Crystal record: Ba2NiOF5 (C2/c)

The starting structure is that of K2CrOF5 (C2/c), with Cr replaced by Ni, and K replaced by Ba.

Method
VASP relaxed the atoms and the lattice in PBE+U, with PBE PAW potentials (O, F, Ni_pv, Ba_sv_GW), a 520 eV cutoff, Gaussian smearing of 0.05 eV, U = 6.2 eV on Ni d and 4×4×3 k-points along the computed cell's own vectors. r2SCAN was run once at that geometry, with no U, from the same starting spins. The spins are collinear and spin–orbit coupling is left out, so no moment has an orbital part. An atom's moment is the part within a sphere round it, so the atoms' moments needn't add up to the cell's. In a test, such moments on V to Ni lay typically 0.2 to 0.4 μB from measured ordered moments. In a test, a search of spin orders like the one below ended with antiparallel spins for three in four known antiferromagnets, and with parallel ones for seven in eight ferromagnets.

Computing times, on virtual CPUs of a shared server
Method | k-points | Work | Runs | Total CPU time
PBE+U (VASP) | 4×4×3 | 1 cell of 18 atoms, relaxed | 14 | 20 h
r2SCAN (VASP) | 4×4×3 | 1 cell of 18 atoms, fixed geometry | 1 | 2.2 h
A total includes any relaxation, mostly from another method's geometry, and further runs for band edges, spin states, other properties or references, whose cells and meshes can differ.

The atoms moved far, or the cell changed much in shape, as it relaxed. So its bonds may not be those of the starting structure. The PBE+U formation energy is against the pure elements, each relaxed by the same method but with no U on Ni. It includes the fitted corrections of Wang et al. (2021) that the Materials Project uses: −0.687 eV for each O, −0.462 eV for each F and −2.541 eV for each Ni. In a test on known compounds, such values lay typically 0.05 eV per atom from measured enthalpies, and over 0.18 in one case of ten. It doesn't show whether the crystal is stable against other compounds.

Structure
The crystal is monoclinic, C2/c (No. 15), with a = 8.179 Å, b = 8.412 Å, c = 8.155 Å, β = 90.1°. These and the sites are of the conventional cell, and the computed one has 18 atoms.

Element | Site | Position | Spin moment in PBE+U (μB) | Spin moment in r2SCAN (μB)
O | 4e | 0, 0.0293, 1/4 | −0.38 | −0.26
F | 8f | 0.0386, 0.2544, 0.4882 | 0.01 | 0.03
F | 4e | 0, 0.4796, 1/4 | 0.00 | 0.01
F | 8f | 0.2377, 0.2542, 0.2117 | 0.01 | 0.03
Ni | 4e | 0, 0.2484, 1/4 | 1.43 | 1.15
Ba | 8f | 0.2421, 0.0001, 0.5036 | 0.00 | 0.00

Results
Property | Method and value
Net spin moment of the 18-atom cell | PBE+U gives 2.00 μB, r2SCAN gives 2.00 μB
Formation energy | PBE+U gives −3.165 eV/atom
Volume | PBE+U gives 15.59 Å³ per atom

In PBE+U the state given has antiparallel spins that don't cancel, and a gap at the computed k-points. Its spins started with sizes of 1 μB on Ni. The crystal was first relaxed from a start with parallel spins, and one other pattern of signs was then tried at that geometry. The first state is the one given. The other had antiparallel spins that cancel, and lay within 1 meV per atom of Ni of it, above or below. So small a difference leaves the true order open. The relaxation kept the symmetry of the atoms and their starting spins. Any distortions of under 0.02 Å were then averaged out.